Relaxed structures: Ca4Ag3Ge

One point defect at a time was put into Ca4Ag3Ge: Ca vacancy (8-fold site); Ag vacancy (next to 6 Ag and 8 Ca). The perfect cell has 32 atoms. Its lattice was held, and the atoms relaxed.

Ca4Ag3Ge (R-3m), relaxed in r2SCAN+SOC:
{"group": "R-3m", "cell": {"a": 5.152, "c": 25.614}, "sites": [["Ag", "3a", 0, 0, 0], ["Ag", "6c", 0, 0, 0.255], ["Ca", "6c", 0, 0, 0.1277], ["Ca", "6c", 0, 0, 0.378], ["Ge", "3b", 0, 0, 0.5]]}

A neutral Ca vacancy (8-fold site) in Ca4Ag3Ge (R-3m), 32-atom cell, relaxed in r2SCAN:
{"group": "R3m", "cell": {"a": 10.306, "c": 25.622}, "sites": [["Ag", "3a", 0, 0, 0.3511], ["Ag", "3a", 0, 0, 0.7364], ["Ag", "3a", 0, 0, 0.9889], ["Ag", "9b", 0.0025, 0.5013, 0.0016], ["Ag", "9b", 0.1714, 0.3427, 0.5884], ["Ag", "9b", 0.1927, 0.3855, 0.0711], ["Ca", "3a", 0, 0, 0.1252], ["Ca", "3a", 0, 0, 0.6189], ["Ca", "3a", 0, 0, 0.8686], ["Ca", "9b", 0.1689, 0.3377, 0.4586], ["Ca", "9b", 0.1702, 0.3404, 0.2], ["Ca", "9b", 0.172, 0.344, 0.7102], ["Ca", "9b", 0.1761, 0.3522, 0.952], ["Ge", "3a", 0, 0, 0.4892], ["Ge", "9b", 0.1677, 0.3354, 0.8327]]}

A neutral Ca vacancy (8-fold site) in Ca4Ag3Ge (R-3m), 32-atom cell, relaxed in PBEsol:
{"group": "R3m", "cell": {"a": 10.199, "c": 25.255}, "sites": [["Ag", "3a", 0, 0, 0.1263], ["Ag", "3a", 0, 0, 0.5116], ["Ag", "3a", 0, 0, 0.7615], ["Ag", "9b", 0.0125, 0.5062, 0.2484], ["Ag", "9b", 0.0248, 0.5124, 0.7599], ["Ag", "9b", 0.1674, 0.3348, 0.8327], ["Ca", "3a", 0, 0, 0.3775], ["Ca", "3a", 0, 0, 0.6324], ["Ca", "3a", 0, 0, 0.882], ["Ca", "9b", 0.0058, 0.5029, 0.6324], ["Ca", "9b", 0.0069, 0.5035, 0.1259], ["Ca", "9b", 0.0235, 0.5117, 0.8804], ["Ca", "9b", 0.1668, 0.3336, 0.7103], ["Ge", "3a", 0, 0, 0.0099], ["Ge", "9b", 0.0012, 0.5006, 0.002]]}

A neutral Ca vacancy (8-fold site) in Ca4Ag3Ge (R-3m), 32-atom cell, relaxed in r2SCAN+SOC:
{"group": "R3m", "cell": {"a": 10.304, "c": 25.614}, "sites": [["Ag", "3a", 0, 0, 0.2363], ["Ag", "3a", 0, 0, 0.4889], ["Ag", "3a", 0, 0, 0.8508], ["Ag", "9b", 0.0026, 0.5013, 0.5017], ["Ag", "9b", 0.1714, 0.3429, 0.0884], ["Ag", "9b", 0.1934, 0.3867, 0.5712], ["Ca", "3a", 0, 0, 0.1189], ["Ca", "3a", 0, 0, 0.3686], ["Ca", "3a", 0, 0, 0.6253], ["Ca", "9b", 0.1691, 0.3381, 0.9587], ["Ca", "9b", 0.1702, 0.3405, 0.7001], ["Ca", "9b", 0.1721, 0.3441, 0.2102], ["Ca", "9b", 0.176, 0.352, 0.4521], ["Ge", "3a", 0, 0, 0.9888], ["Ge", "9b", 0.1677, 0.3354, 0.3328]]}

A neutral Ag vacancy (next to 6 Ag and 8 Ca) in Ca4Ag3Ge (R-3m), 32-atom cell, relaxed in r2SCAN:
{"group": "R-3m", "cell": {"a": 10.306, "c": 25.622}, "sites": [["Ag", "6c", 0, 0, 0.2558], ["Ag", "9e", 0, 0.5, 0], ["Ag", "18h", 0.0044, 0.5022, 0.2536], ["Ca", "6c", 0, 0, 0.1277], ["Ca", "6c", 0, 0, 0.3774], ["Ca", "18h", 0.0013, 0.5007, 0.8726], ["Ca", "18h", 0.0025, 0.5012, 0.6224], ["Ge", "3b", 0, 0, 0.5], ["Ge", "9d", 0, 0.5, 0.5]]}

A neutral Ag vacancy (next to 6 Ag and 8 Ca) in Ca4Ag3Ge (R-3m), 32-atom cell, relaxed in PBEsol:
{"group": "R-3m", "cell": {"a": 10.199, "c": 25.255}, "sites": [["Ag", "6c", 0, 0, 0.2538], ["Ag", "9e", 0, 0.5, 0], ["Ag", "18h", 0.0046, 0.5023, 0.2519], ["Ca", "6c", 0, 0, 0.1268], ["Ca", "6c", 0, 0, 0.3767], ["Ca", "18h", 0.0012, 0.5006, 0.8733], ["Ca", "18h", 0.0024, 0.5012, 0.623], ["Ge", "3b", 0, 0, 0.5], ["Ge", "9d", 0, 0.5, 0.5]]}

A neutral Ag vacancy (next to 6 Ag and 8 Ca) in Ca4Ag3Ge (R-3m), 32-atom cell, relaxed in r2SCAN+SOC:
{"group": "R-3m", "cell": {"a": 10.304, "c": 25.614}, "sites": [["Ag", "6c", 0, 0, 0.2557], ["Ag", "9e", 0, 0.5, 0], ["Ag", "18h", 0.0044, 0.5022, 0.2536], ["Ca", "6c", 0, 0, 0.1277], ["Ca", "6c", 0, 0, 0.3773], ["Ca", "18h", 0.0013, 0.5007, 0.8726], ["Ca", "18h", 0.0025, 0.5012, 0.6224], ["Ge", "3b", 0, 0, 0.5], ["Ge", "9d", 0, 0.5, 0.5]]}
